Relaxed structures: Si4C3Ge

In Si4C3Ge, a fraction x of the Ge atoms was replaced by Sn. Every composition used one cell of 16 atoms with 2 of these sites, and the atoms and the lattice relaxed.

Si8C6SnGe (Pm), relaxed in PBEsol (VASP):
{"group": "Pm", "cell": {"a": 6.803, "b": 3.158, "c": 9.949, "beta": 108.59}, "sites": [["C", "1a", 0.0041, 0, 0.9739], ["C", "1a", 0.2979, 0, 0.5257], ["C", "1a", 0.4705, 0, 0.9959], ["C", "1b", 0.1455, 0.5, 0.7509], ["C", "1b", 0.3312, 0.5, 0.2342], ["C", "1b", 0.6276, 0.5, 0.7802], ["Ge", "1a", 0.7596, 0, 0.5177], ["Si", "1a", 0.1162, 0, 0.638], ["Si", "1a", 0.2839, 0, 0.1133], ["Si", "1a", 0.5663, 0, 0.6679], ["Si", "1a", 0.7754, 0, 0.0493], ["Si", "1b", 0.252, 0.5, 0.4106], ["Si", "1b", 0.4239, 0.5, 0.8821], ["Si", "1b", 0.6068, 0.5, 0.346], ["Si", "1b", 0.9474, 0.5, 0.86], ["Sn", "1b", 0.8916, 0.5, 0.2545]]}
